Relaxed structures from a DFT study of H on N's site in Si3N4 (P31c)

They can include metastable forms and reference structures, such as a clean host or a free molecule. Learned potentials proposed many of the starting structures, and made any amorphous part.

A periodic cell (HN47Si36, charge -2), relaxed in HSE06:
84
Lattice="3.8763 -6.7139 5.6197 -7.7525 0 5.6197 -3.8763 -6.7139 -5.6197" pbc="T T T"
Si -5.21 -7.219 -4.005
H -2.861 -6.386 -3.523
N -2.61 -8.902 -2.571
N -6.325 -6.73 -2.63
N -2.732 -4.447 -2.546
N -1.682 -11.119 -1.259
N -5.028 -9.365 -1.293
N -3.887 -6.709 -1.308
N -8.768 -6.42 -1.276
N -1.045 -6.385 -1.312
N -5.61 -4.393 -1.293
N -1.172 -2.61 -1.263
Si -3.573 -8.413 -1.234
Si -5.522 -6.139 -1.244
Si -2.587 -5.557 -1.24
Si -1.371 -9.921 -0.02
Si -6.166 -9.626 -0.018
Si -7.949 -7.317 -0.016
Si -0.244 -7.24 -0.026
Si -5.246 -3.284 -0.012
Si -2.334 -2.902 0.019
N -2.657 -8.764 0.174
N -6.298 -6.77 0.165
N -2.709 -4.606 0.196
N -5.577 -9.045 1.529
N -8.671 -7.177 1.516
N -1.032 -7.021 1.529
N -5.064 -4.104 1.526
N -1.813 -2.372 1.548
N -1.183 -10.534 1.556
Si -2.574 -7.83 1.626
Si -5.518 -7.303 1.613
N -3.893 -6.714 1.615
Si -3.578 -5.015 1.629
Si 0.112 -11.758 1.701
Si -10.447 -7.841 1.656
N -3.894 -11.2 2.498
N -7.801 -4.487 2.489
N -0.004 -4.492 2.505
Si -4.067 -12.909 2.8
Si -2.341 -10.493 2.797
Si -5.239 -10.168 2.818
Si -7.992 -6.205 2.754
Si -0.222 -6.17 2.819
Si 1.579 -3.852 2.817
Si -6.223 -3.845 2.8
Si -1.379 -3.452 2.776
Si -9.152 -3.423 2.821
N -6.51 -11.334 3.044
N -2.749 -8.821 3.027
N -6.323 -6.677 3.004
N 1.436 -6.671 3.027
N -2.632 -4.652 3.025
N -6.577 -2.154 3.024
N -5.572 -4.409 4.325
N -5.068 -9.348 4.356
N -1.022 -6.435 4.353
Si -5.52 -6.132 4.437
Si -6.423 -12.308 4.501
Si -3.606 -8.419 4.466
N -3.894 -6.718 4.473
Si 2.253 -6.138 4.488
Si -2.553 -5.62 4.455
Si -7.443 -1.726 4.484
N -3.852 -2.287 5.249
N -0.03 -8.968 5.289
N -7.76 -8.914 5.255
Si -6.228 -9.621 5.637
Si -0.188 -7.288 5.641
Si -5.21 -3.289 5.612
N -2.652 -8.836 5.837
N 1.443 -6.776 5.834
N -6.346 -6.719 5.828
N -2.657 -4.602 5.841
N -6.479 -2.159 5.819
N -6.614 -11.29 5.866
N -5.58 -9.009 7.143
N -5.027 -4.124 7.145
N -1.039 -7.034 7.151
Si -2.565 -7.851 7.267
Si -5.519 -7.283 7.255
N -3.879 -6.724 7.282
Si -3.554 -5.026 7.271
N -3.86 -6.727 10.15

A periodic cell (HN47Si36, charge -3, net moment 1 μB), relaxed in HSE06:
84
Lattice="3.8763 -6.7139 5.6197 -7.7525 0 5.6197 -3.8763 -6.7139 -5.6197" pbc="T T T"
Si -5.176 -7.214 -4.022
N -2.648 -8.868 -2.584
N -6.278 -6.702 -2.634
N -2.699 -4.527 -2.583
N -5.042 -9.362 -1.264
N -1.031 -6.356 -1.269
N -5.605 -4.395 -1.265
N -1.194 -2.645 -1.256
N -1.703 -11.103 -1.248
Si -3.572 -8.418 -1.224
N -3.891 -6.716 -1.243
N -8.73 -6.435 -1.245
Si -5.515 -6.143 -1.21
Si -2.59 -5.579 -1.234
Si -1.365 -9.923 0.002
Si -6.173 -9.627 0.019
Si -7.953 -7.318 0.044
Si -0.248 -7.214 0.006
Si -5.246 -3.283 0.01
Si -2.343 -2.911 0.037
N -2.663 -8.774 0.195
N -6.292 -6.782 0.196
N -2.729 -4.612 0.198
H -10.428 -6.575 0.481
N -1.049 -7.005 1.55
N -5.059 -4.1 1.55
N -1.167 -10.543 1.578
N -5.58 -9.057 1.57
Si -2.579 -7.837 1.642
Si -10.487 -7.686 1.613
Si -5.519 -7.314 1.648
N -8.634 -7.183 1.6
N -3.895 -6.719 1.649
Si -3.578 -5.02 1.646
N -1.841 -2.378 1.567
Si 0.155 -11.793 1.651
N -3.885 -11.199 2.531
N -7.786 -4.486 2.507
N -0.015 -4.479 2.521
Si -4.049 -12.91 2.83
Si -2.325 -10.499 2.814
Si -7.979 -6.199 2.8
Si -0.243 -6.152 2.836
Si -6.215 -3.84 2.828
Si 1.564 -3.806 2.829
Si -9.153 -3.441 2.818
Si -1.386 -3.44 2.799
Si -5.256 -10.2 2.861
N -2.729 -8.822 3.049
N -6.307 -6.665 3.038
N 1.398 -6.669 3.029
N -2.634 -4.652 3.046
N -6.584 -2.157 3.039
N -6.496 -11.382 3.101
N -5.066 -9.321 4.366
N -1.029 -6.428 4.377
N -5.562 -4.403 4.352
Si -3.596 -8.413 4.478
N -3.886 -6.714 4.489
Si -5.507 -6.122 4.465
Si 2.227 -6.128 4.474
Si -2.556 -5.61 4.485
Si -7.475 -1.734 4.499
Si -6.433 -12.409 4.646
N -0.036 -8.966 5.301
N -7.78 -8.874 5.268
N -3.86 -2.288 5.301
Si -6.24 -9.563 5.634
Si -0.188 -7.285 5.661
Si -5.234 -3.277 5.653
N -6.638 -11.194 5.85
N 1.435 -6.764 5.837
N -6.514 -2.176 5.839
N -2.65 -8.834 5.855
N -6.343 -6.712 5.851
N -2.656 -4.603 5.877
N -5.586 -8.999 7.162
N -1.029 -7.041 7.18
N -5.027 -4.122 7.178
Si -2.568 -7.846 7.289
Si -5.519 -7.274 7.28
N -3.881 -6.723 7.265
Si -3.547 -5.026 7.327
N -3.939 -6.755 10.004

A periodic cell (HN47Si36, charge -4), relaxed in HSE06:
84
Lattice="3.8763 -6.7139 5.6197 -7.7525 0 5.6197 -3.8763 -6.7139 -5.6197" pbc="T T T"
Si -5.196 -7.208 -4.005
H -2.752 -6.478 -3.125
N -2.655 -8.848 -2.661
N -6.337 -6.694 -2.629
N -2.762 -4.4 -2.532
N -1.707 -11.09 -1.289
N -5.016 -9.356 -1.309
Si -3.555 -8.394 -1.292
N -1.021 -6.35 -1.299
Si -2.589 -5.561 -1.269
N -5.599 -4.37 -1.297
N -1.191 -2.645 -1.287
N -3.899 -6.693 -1.24
N -8.749 -6.451 -1.181
Si -5.516 -6.12 -1.245
Si -1.369 -9.91 -0.046
Si -6.135 -9.636 -0.018
Si -7.878 -7.352 0.016
Si -0.233 -7.219 -0.027
Si -5.237 -3.258 -0.022
Si -2.335 -2.902 0.006
N -2.645 -8.74 0.139
N -6.257 -6.759 0.17
N -2.71 -4.601 0.178
N -1.206 -10.51 1.542
N -5.515 -9.026 1.504
Si -10.44 -7.594 1.482
N -1.024 -7.009 1.524
N -5.057 -4.095 1.509
N -1.828 -2.368 1.536
Si -2.564 -7.827 1.603
Si -5.484 -7.303 1.609
N -8.545 -7.248 1.568
N -3.868 -6.699 1.626
Si -3.564 -5.004 1.616
Si 0.118 -11.717 1.715
N -3.902 -11.182 2.539
N -7.808 -4.5 2.471
N 0 -4.484 2.481
Si -2.353 -10.481 2.791
Si -5.303 -10.189 2.822
Si -7.96 -6.226 2.766
Si -0.216 -6.153 2.813
Si -6.228 -3.849 2.779
Si 1.575 -3.781 2.77
Si -9.163 -3.422 2.787
Si -1.36 -3.436 2.76
Si -4.123 -12.874 2.873
N -6.54 -11.261 3.003
N -2.722 -8.8 3.017
N -6.281 -6.658 3.003
N 1.424 -6.676 3.01
N -2.613 -4.643 3.006
N -6.601 -2.167 2.984
N -5.059 -9.303 4.335
N -5.55 -4.402 4.293
Si -3.596 -8.402 4.446
N -1.005 -6.417 4.355
Si -5.492 -6.116 4.431
Si 2.262 -6.115 4.448
Si -2.539 -5.602 4.445
N -3.871 -6.703 4.455
Si -7.475 -1.758 4.455
N -7.762 -8.885 5.242
N -3.825 -2.31 5.249
Si -6.421 -12.775 5.254
N -0.024 -8.937 5.296
Si -6.223 -9.595 5.591
Si -5.22 -3.284 5.602
Si -0.17 -7.252 5.667
N -2.641 -8.813 5.822
N -6.334 -6.702 5.814
N 1.459 -6.73 5.832
N -2.646 -4.6 5.816
N -6.508 -2.207 5.776
N -6.623 -11.209 5.919
N -5.573 -8.989 7.119
N -5.047 -4.136 7.109
Si -5.502 -7.264 7.243
N -1.035 -7.022 7.178
N -3.878 -6.703 7.237
Si -2.575 -7.823 7.261
Si -3.527 -4.986 7.301
N -3.92 -6.779 10.039

A periodic cell (HN47Si36, charge +2), relaxed in DD-RSH-CAM:
84
Lattice="3.8763 -6.7139 5.6197 -7.7525 0 5.6197 -3.8763 -6.7139 -5.6197" pbc="T T T"
H -3.848 -6.725 -3.975
N -2.682 -8.871 -2.594
N -6.341 -6.67 -2.592
N -2.602 -4.6 -2.591
N -1.688 -11.118 -1.273
N -5.043 -9.332 -1.283
N -3.875 -6.715 -1.28
N -8.783 -6.406 -1.273
N -1.024 -6.416 -1.284
N -5.559 -4.395 -1.283
N -1.154 -2.618 -1.273
Si -3.578 -8.418 -1.169
Si -5.499 -6.12 -1.167
Si -2.547 -5.607 -1.168
Si -1.358 -9.966 -0.03
Si -6.179 -9.605 0.007
Si -7.95 -7.267 -0.027
Si -0.22 -7.263 0.007
Si -5.227 -3.274 0.007
Si -2.318 -2.912 -0.031
N -2.624 -8.81 0.199
N -6.314 -6.75 0.2
N -2.687 -4.585 0.199
N -1.178 -10.809 1.526
N -5.563 -9.03 1.532
N -8.767 -7.002 1.527
N -1.025 -7.019 1.532
N -5.036 -4.094 1.531
N -1.679 -2.337 1.526
Si 0.355 -11.476 1.649
Si -10.126 -7.98 1.648
Si -2.556 -7.83 1.636
Si -5.5 -7.299 1.637
N -3.875 -6.715 1.609
Si -3.569 -5.016 1.637
Si -1.872 -0.679 1.649
N -3.878 -11.179 2.506
N -7.738 -4.478 2.506
N -0.005 -4.486 2.507
Si -4.138 -12.842 2.809
Si -2.326 -10.525 2.829
Si -5.229 -10.145 2.813
Si -0.226 -6.171 2.813
Si -7.948 -6.15 2.828
Si 1.566 -3.874 2.807
Si -6.168 -3.826 2.814
Si -1.348 -3.471 2.83
Si -9.05 -3.422 2.808
N -6.493 -11.328 3.03
N -2.674 -8.847 3.017
N -6.321 -6.687 3.018
N 1.429 -6.677 3.031
N -2.628 -4.61 3.017
N -6.561 -2.14 3.03
N -5.029 -9.324 4.337
N -1.039 -6.409 4.336
N -5.558 -4.409 4.339
Si -3.555 -8.407 4.449
Si -5.5 -6.145 4.45
Si -2.57 -5.59 4.45
Si -6.433 -12.304 4.458
N -3.874 -6.714 4.453
Si 2.244 -6.135 4.457
Si -7.436 -1.703 4.457
N -7.752 -8.95 5.32
N 0 -8.954 5.319
N -3.873 -2.237 5.32
Si -6.165 -9.557 5.607
Si -0.269 -7.277 5.605
Si -5.194 -3.305 5.608
N -6.542 -11.267 5.833
N -2.614 -8.813 5.831
N -6.324 -6.757 5.831
N 1.402 -6.749 5.833
N -2.687 -4.572 5.831
N -6.486 -2.124 5.834
N -5.562 -9.027 7.157
N -1.026 -7.02 7.157
N -5.035 -4.096 7.156
Si -2.563 -7.838 7.265
Si -5.504 -7.287 7.265
N -3.875 -6.714 7.297
Si -3.558 -5.016 7.265
N -3.876 -6.714 10.192

A periodic cell (HN47Si36, charge +1, net moment 1 μB), relaxed in DD-RSH-CAM:
84
Lattice="3.8763 -6.7139 5.6197 -7.7525 0 5.6197 -3.8763 -6.7139 -5.6197" pbc="T T T"
H -3.93 -6.272 -3.966
N -2.648 -8.919 -2.574
N -6.301 -6.695 -2.619
N -2.601 -4.554 -2.583
N -5.039 -9.352 -1.288
N -3.872 -6.726 -1.3
N -8.762 -6.414 -1.277
N -1.027 -6.408 -1.287
N -5.561 -4.404 -1.288
N -1.146 -2.619 -1.269
N -1.668 -11.134 -1.25
Si -3.573 -8.431 -1.188
Si -5.5 -6.135 -1.187
Si -2.556 -5.599 -1.197
Si -1.348 -9.941 -0.025
Si -6.173 -9.619 0.004
Si -7.972 -7.285 -0.011
Si -0.217 -7.252 0.001
Si -5.224 -3.284 0
Si -2.317 -2.933 -0.028
N -2.627 -8.794 0.187
N -6.323 -6.767 0.193
N -2.694 -4.608 0.192
N -1.164 -10.675 1.539
N -5.554 -9.044 1.527
N -8.833 -7.027 1.525
N -1.016 -7.027 1.538
N -5.032 -4.105 1.528
N -1.724 -2.412 1.537
Si -10.252 -8.003 1.639
Si -2.554 -7.834 1.631
Si -5.504 -7.311 1.628
N -3.881 -6.725 1.607
Si -3.566 -5.03 1.632
Si 0.322 -11.493 1.652
Si -1.685 -0.718 1.657
N -3.862 -11.193 2.506
N -7.743 -4.487 2.499
N 0.013 -4.514 2.522
Si -4.092 -12.87 2.803
Si -2.314 -10.51 2.818
Si -5.212 -10.159 2.812
Si -7.977 -6.165 2.808
Si -0.209 -6.194 2.829
Si 1.587 -3.903 2.827
Si -6.17 -3.843 2.808
Si -1.344 -3.508 2.829
Si -9.056 -3.419 2.808
N -6.478 -11.334 3.033
N -2.687 -8.838 3.02
N -6.335 -6.701 3.005
N 1.453 -6.684 3.043
N -2.618 -4.654 3.019
N -6.552 -2.156 3.026
N -5.026 -9.323 4.332
N -5.545 -4.428 4.327
N -1.012 -6.429 4.36
Si -5.504 -6.158 4.438
Si -6.41 -12.297 4.476
Si -3.555 -8.415 4.453
N -3.874 -6.725 4.458
Si 2.275 -6.151 4.483
Si -2.552 -5.617 4.458
Si -7.422 -1.721 4.46
N 0.005 -8.971 5.311
N -7.744 -8.927 5.289
N -3.87 -2.256 5.332
Si -6.168 -9.554 5.601
Si -0.214 -7.295 5.629
Si -5.187 -3.333 5.612
N -6.537 -11.236 5.826
N -2.611 -8.825 5.832
N -6.318 -6.748 5.834
N -2.677 -4.588 5.833
N -6.483 -2.188 5.82
N 1.461 -6.795 5.855
N -5.552 -9.018 7.149
N -1.009 -7.036 7.16
N -5.024 -4.129 7.159
Si -2.546 -7.85 7.267
Si -5.492 -7.287 7.266
N -3.857 -6.725 7.298
Si -3.54 -5.029 7.273
N -3.84 -6.726 10.2

A periodic cell (HN47Si36), relaxed in DD-RSH-CAM:
84
Lattice="3.8763 -6.7139 5.6197 -7.7525 0 5.6197 -3.8763 -6.7139 -5.6197" pbc="T T T"
Si -2.754 -7.961 -3.99
H -3.97 -6.056 -3.959
N -6.246 -6.716 -2.653
N -2.652 -8.934 -2.575
N -2.598 -4.512 -2.567
N -5.052 -9.365 -1.289
N -3.875 -6.73 -1.299
N -8.74 -6.417 -1.285
N -1.034 -6.396 -1.287
N -5.564 -4.407 -1.29
N -1.147 -2.611 -1.264
N -1.661 -11.139 -1.234
Si -3.58 -8.44 -1.206
Si -5.508 -6.15 -1.202
Si -2.567 -5.596 -1.21
Si -1.347 -9.912 -0.036
Si -6.184 -9.618 0.003
Si -8.015 -7.29 0.023
Si -0.222 -7.238 -0.002
Si -5.221 -3.291 -0.001
Si -2.323 -2.951 -0.018
N -2.636 -8.781 0.176
N -6.342 -6.775 0.193
N -2.709 -4.628 0.188
N -1.141 -10.563 1.546
N -5.549 -9.052 1.525
N -8.932 -7.02 1.52
N -1.013 -7.032 1.545
N -5.032 -4.108 1.533
Si -2.558 -7.837 1.627
Si -5.518 -7.315 1.623
N -3.892 -6.734 1.611
Si -3.568 -5.04 1.635
N -1.794 -2.481 1.552
Si 0.333 -11.411 1.653
Si -1.474 -0.786 1.656
N -3.841 -11.206 2.499
N -7.748 -4.49 2.495
N 0.018 -4.531 2.539
Si -4.034 -12.902 2.794
Si -2.3 -10.5 2.812
Si -5.196 -10.172 2.802
Si -8.022 -6.179 2.781
Si -0.196 -6.207 2.844
Si -6.177 -3.852 2.81
Si 1.59 -3.896 2.841
Si -1.354 -3.534 2.827
Si -9.048 -3.406 2.816
N -6.471 -11.331 3.028
N -2.696 -8.833 3.023
N -6.358 -6.706 2.997
N 1.471 -6.688 3.049
N -2.613 -4.695 3.027
N -6.556 -2.162 3.02
N -5.02 -9.319 4.316
N -5.545 -4.431 4.329
N -0.988 -6.442 4.383
Si -5.511 -6.159 4.427
Si -6.385 -12.29 4.477
Si -3.555 -8.416 4.455
N -3.877 -6.729 4.464
Si 2.296 -6.16 4.5
Si -2.539 -5.637 4.472
Si -7.416 -1.727 4.463
N 0.005 -8.984 5.296
N -7.74 -8.904 5.261
N -3.887 -2.262 5.355
Si -6.164 -9.532 5.585
Si -0.157 -7.309 5.649
Si -5.21 -3.332 5.632
N -6.523 -11.201 5.81
N -2.612 -8.833 5.832
N -6.318 -6.741 5.832
N -2.673 -4.592 5.834
N -6.507 -2.215 5.823
N 1.527 -6.843 5.869
N -5.548 -9.009 7.143
N -0.988 -7.052 7.162
N -5.028 -4.147 7.168
Si -2.531 -7.853 7.264
Si -5.484 -7.28 7.264
N -3.845 -6.727 7.294
Si -3.538 -5.03 7.275
N -3.811 -6.722 10.188

A periodic cell (HN47Si36, charge -1, net moment 1 μB), relaxed in DD-RSH-CAM:
84
Lattice="3.8763 -6.7139 5.6197 -7.7525 0 5.6197 -3.8763 -6.7139 -5.6197" pbc="T T T"
H -4.308 -6.05 -3.889
N -2.622 -8.913 -2.589
N -6.327 -6.753 -2.615
N -2.599 -4.527 -2.582
N -5.027 -9.376 -1.295
N -3.871 -6.728 -1.317
N -8.758 -6.421 -1.264
N -1.011 -6.393 -1.295
N -5.57 -4.415 -1.3
N -1.148 -2.622 -1.256
N -1.669 -11.133 -1.242
Si -3.561 -8.433 -1.237
Si -5.506 -6.162 -1.229
Si -2.557 -5.609 -1.233
Si -1.344 -9.913 -0.033
Si -6.16 -9.626 -0.006
Si -7.951 -7.301 0.014
Si -0.211 -7.24 -0.011
Si -5.229 -3.303 -0.008
Si -2.337 -2.951 -0.017
N -2.628 -8.771 0.166
N -6.289 -6.78 0.18
N -2.713 -4.635 0.169
N -5.547 -9.053 1.528
N -8.711 -7.091 1.538
N -1.008 -7.032 1.534
N -5.029 -4.109 1.532
N -1.126 -10.523 1.554
Si -10.436 -7.819 1.642
Si -2.552 -7.838 1.621
Si -5.496 -7.313 1.622
N -3.873 -6.73 1.611
Si -3.558 -5.037 1.626
N -1.849 -2.478 1.551
Si 0.299 -11.516 1.662
Si -1.51 -0.756 1.662
N -3.852 -11.209 2.506
N -7.732 -4.486 2.512
N 0.021 -4.519 2.529
Si -4.067 -12.908 2.812
Si -2.302 -10.501 2.801
Si -5.201 -10.175 2.809
Si -7.957 -6.189 2.78
Si -0.2 -6.195 2.832
Si 1.596 -3.863 2.826
Si -6.166 -3.843 2.821
Si -1.356 -3.517 2.808
Si -9.051 -3.418 2.82
N -6.468 -11.346 3.035
N -2.709 -8.835 3.018
N -6.297 -6.682 3.011
N 1.458 -6.687 3.044
N -2.606 -4.693 3.022
N -6.564 -2.158 3.03
N -5.024 -9.333 4.332
N -5.532 -4.413 4.343
N -1.003 -6.448 4.363
Si -5.488 -6.14 4.444
Si -6.405 -12.309 4.493
Si -3.56 -8.42 4.455
N -3.868 -6.73 4.475
Si 2.268 -6.157 4.507
Si -2.537 -5.635 4.465
Si -7.418 -1.723 4.494
N -0.015 -8.989 5.287
N -7.732 -8.907 5.26
N -3.849 -2.272 5.314
Si -6.174 -9.56 5.601
Si -0.186 -7.311 5.64
Si -5.197 -3.295 5.64
N -6.549 -11.229 5.825
N -2.621 -8.843 5.834
N -6.31 -6.74 5.834
N -2.654 -4.601 5.836
N -6.467 -2.163 5.831
N 1.463 -6.833 5.852
N -5.548 -9.016 7.147
N -1.016 -7.049 7.158
N -5.011 -4.138 7.163
Si -2.546 -7.86 7.268
Si -5.489 -7.285 7.271
N -3.853 -6.73 7.292
Si -3.532 -5.033 7.273
N -3.844 -6.722 10.178

A periodic cell (HN47Si36, charge -2), relaxed in DD-RSH-CAM:
84
Lattice="3.8763 -6.7139 5.6197 -7.7525 0 5.6197 -3.8763 -6.7139 -5.6197" pbc="T T T"
H -2.875 -6.399 -3.546
N -2.621 -8.911 -2.574
N -6.33 -6.717 -2.63
N -2.714 -4.458 -2.553
N -1.682 -11.119 -1.255
N -5.031 -9.365 -1.292
N -3.887 -6.711 -1.31
N -8.771 -6.42 -1.272
N -1.042 -6.388 -1.31
N -5.607 -4.391 -1.293
N -1.171 -2.61 -1.259
Si -3.575 -8.414 -1.235
Si -5.519 -6.138 -1.246
Si -2.586 -5.562 -1.243
Si -1.371 -9.92 -0.016
Si -6.167 -9.624 -0.015
Si -7.947 -7.314 -0.011
Si -0.243 -7.24 -0.022
Si -5.246 -3.284 -0.01
Si -2.336 -2.905 0.021
N -2.65 -8.758 0.168
N -6.294 -6.778 0.16
N -2.72 -4.606 0.187
N -5.575 -9.044 1.53
N -8.661 -7.169 1.52
N -1.032 -7.02 1.53
N -5.064 -4.104 1.528
N -1.816 -2.387 1.55
N -1.191 -10.535 1.557
Si -2.575 -7.83 1.622
Si -5.516 -7.302 1.61
N -3.893 -6.714 1.612
Si -3.578 -5.017 1.625
Si -1.353 -0.516 1.614
Si 0.117 -11.743 1.694
Si -10.433 -7.849 1.656
N -3.896 -11.198 2.515
N -7.795 -4.485 2.505
N -0.004 -4.496 2.521
Si -4.072 -12.905 2.805
Si -2.343 -10.492 2.8
Si -5.239 -10.166 2.821
Si -7.986 -6.201 2.759
Si -0.223 -6.171 2.823
Si 1.576 -3.857 2.822
Si -6.22 -3.843 2.805
Si -1.378 -3.458 2.78
Si -9.144 -3.422 2.825
N -6.503 -11.338 3.036
N -2.756 -8.823 3.02
N -6.317 -6.667 2.999
N 1.438 -6.663 3.022
N -2.626 -4.66 3.018
N -6.585 -2.155 3.019
N -5.569 -4.408 4.329
N -5.068 -9.342 4.356
N -1.025 -6.438 4.354
Si -5.517 -6.131 4.435
Si -6.426 -12.306 4.497
Si -3.604 -8.416 4.462
N -3.893 -6.717 4.469
Si 2.252 -6.138 4.488
Si -2.555 -5.621 4.452
Si -7.444 -1.723 4.483
N -0.031 -8.97 5.304
N -7.761 -8.913 5.272
N -3.852 -2.285 5.268
Si -6.226 -9.614 5.638
Si -0.192 -7.291 5.643
Si -5.208 -3.288 5.616
N -2.645 -8.829 5.83
N 1.439 -6.785 5.825
N -6.342 -6.728 5.822
N -2.668 -4.598 5.834
N -6.47 -2.151 5.813
N -6.618 -11.279 5.853
N -5.579 -9.008 7.147
N -5.029 -4.124 7.148
N -1.04 -7.032 7.154
Si -2.567 -7.849 7.264
Si -5.517 -7.283 7.254
N -3.88 -6.722 7.277
Si -3.555 -5.026 7.268
N -3.861 -6.726 10.146

A periodic cell (HN47Si36, charge -3, net moment 1 μB), relaxed in DD-RSH-CAM:
84
Lattice="3.8763 -6.7139 5.6197 -7.7525 0 5.6197 -3.8763 -6.7139 -5.6197" pbc="T T T"
Si -5.192 -7.22 -4.023
N -2.658 -8.877 -2.588
N -6.285 -6.691 -2.635
N -2.686 -4.532 -2.586
N -5.044 -9.363 -1.263
N -1.03 -6.36 -1.269
N -5.603 -4.394 -1.265
N -1.193 -2.643 -1.252
N -1.702 -11.104 -1.245
Si -3.573 -8.419 -1.228
N -3.892 -6.717 -1.246
N -8.733 -6.435 -1.242
Si -5.513 -6.142 -1.213
Si -2.59 -5.583 -1.237
Si -1.366 -9.921 0.005
Si -6.174 -9.627 0.021
Si -7.95 -7.315 0.045
Si -0.247 -7.216 0.008
Si -5.246 -3.282 0.012
Si -2.344 -2.914 0.039
N -2.656 -8.766 0.188
N -6.288 -6.789 0.19
N -2.738 -4.612 0.19
H -10.427 -6.573 0.484
Si 0.157 -11.777 1.649
N -1.176 -10.541 1.578
N -5.579 -9.057 1.569
Si -2.58 -7.835 1.638
Si -10.478 -7.692 1.609
Si -5.517 -7.313 1.644
N -8.627 -7.173 1.599
N -1.048 -7.005 1.551
N -3.895 -6.719 1.644
Si -3.578 -5.021 1.642
N -5.06 -4.1 1.55
N -1.84 -2.391 1.569
N -3.887 -11.197 2.546
N -7.781 -4.484 2.524
N -0.016 -4.484 2.537
Si -4.055 -12.906 2.834
Si -2.329 -10.497 2.817
Si -7.974 -6.196 2.802
Si -0.242 -6.155 2.839
Si -6.212 -3.839 2.832
Si 1.562 -3.812 2.833
Si -9.147 -3.439 2.824
Si -1.385 -3.447 2.802
Si -5.256 -10.197 2.864
N -2.738 -8.823 3.042
N -6.302 -6.657 3.032
N 1.401 -6.662 3.023
N -2.629 -4.66 3.039
N -6.592 -2.158 3.033
N -6.491 -11.384 3.094
N -5.066 -9.318 4.369
N -1.032 -6.431 4.378
N -5.559 -4.403 4.354
Si -3.596 -8.412 4.474
N -3.886 -6.715 4.486
Si -5.505 -6.123 4.462
Si 2.228 -6.13 4.472
Si -2.558 -5.611 4.481
Si -7.474 -1.732 4.497
Si -6.435 -12.408 4.644
N -0.036 -8.968 5.317
N -7.779 -8.875 5.286
N -3.86 -2.286 5.319
Si -6.239 -9.562 5.637
Si -0.19 -7.287 5.662
Si -5.232 -3.277 5.655
N -6.642 -11.189 5.843
N -2.643 -8.826 5.849
N 1.433 -6.773 5.828
N -6.339 -6.722 5.844
N -6.505 -2.172 5.831
N -2.666 -4.6 5.87
N -5.585 -8.999 7.165
N -1.031 -7.039 7.18
N -5.03 -4.123 7.18
Si -2.57 -7.845 7.287
Si -5.518 -7.275 7.278
N -3.882 -6.722 7.262
Si -3.548 -5.026 7.324
N -3.938 -6.754 10.005

A periodic cell (HN47Si36, charge -4), relaxed in DD-RSH-CAM:
84
Lattice="3.8763 -6.7139 5.6197 -7.7525 0 5.6197 -3.8763 -6.7139 -5.6197" pbc="T T T"
Si -5.217 -7.216 -4.009
H -2.762 -6.497 -3.125
N -2.663 -8.859 -2.662
N -6.342 -6.682 -2.629
N -2.741 -4.413 -2.536
N -1.706 -11.092 -1.283
N -5.019 -9.355 -1.311
Si -3.556 -8.396 -1.294
N -1.017 -6.357 -1.297
Si -2.587 -5.567 -1.268
N -5.596 -4.368 -1.297
N -1.191 -2.644 -1.28
N -3.898 -6.695 -1.243
N -8.75 -6.453 -1.178
Si -5.513 -6.12 -1.248
Si -1.369 -9.91 -0.041
Si -6.138 -9.632 -0.019
Si -7.877 -7.347 0.02
Si -0.231 -7.224 -0.024
Si -5.238 -3.259 -0.019
Si -2.339 -2.906 0.009
N -2.638 -8.734 0.133
N -6.253 -6.765 0.163
N -2.72 -4.6 0.17
N -1.213 -10.508 1.546
N -5.512 -9.022 1.5
Si -10.429 -7.596 1.482
N -1.024 -7.009 1.525
N -5.056 -4.095 1.512
N -1.83 -2.382 1.537
Si -2.565 -7.825 1.6
Si -5.482 -7.3 1.604
N -8.538 -7.229 1.567
N -3.867 -6.698 1.621
Si -3.563 -5.005 1.611
Si 0.122 -11.7 1.715
N -7.8 -4.497 2.49
N -0.001 -4.488 2.498
N -3.903 -11.179 2.553
Si -2.356 -10.479 2.796
Si -5.3 -10.182 2.818
Si -7.954 -6.22 2.771
Si -0.215 -6.156 2.815
Si -6.224 -3.845 2.784
Si 1.574 -3.789 2.777
Si -9.153 -3.421 2.795
Si -1.359 -3.442 2.763
Si -4.128 -12.869 2.875
N -6.534 -11.252 2.972
N -2.732 -8.802 3.012
N 1.426 -6.668 3.004
N -6.275 -6.649 2.996
N -2.607 -4.652 2.997
N -6.61 -2.167 2.981
N -5.061 -9.302 4.337
N -5.548 -4.402 4.295
Si -3.597 -8.401 4.443
N -1.009 -6.421 4.354
Si -5.489 -6.116 4.428
Si 2.263 -6.119 4.448
Si -2.542 -5.603 4.438
N -3.872 -6.704 4.451
Si -7.475 -1.756 4.456
Si -6.422 -12.776 5.26
N -7.761 -8.889 5.261
N -0.025 -8.94 5.31
N -3.827 -2.305 5.269
Si -6.221 -9.595 5.597
Si -5.22 -3.282 5.604
Si -0.176 -7.256 5.666
N -2.635 -8.806 5.815
N -6.33 -6.714 5.808
N 1.452 -6.74 5.822
N -2.659 -4.595 5.8
N -6.5 -2.201 5.769
N -6.625 -11.208 5.916
N -5.571 -8.991 7.125
N -5.053 -4.135 7.109
Si -5.501 -7.265 7.241
N -1.038 -7.019 7.177
N -3.879 -6.701 7.234
Si -2.577 -7.821 7.26
Si -3.531 -4.984 7.288
N -3.92 -6.78 10.047
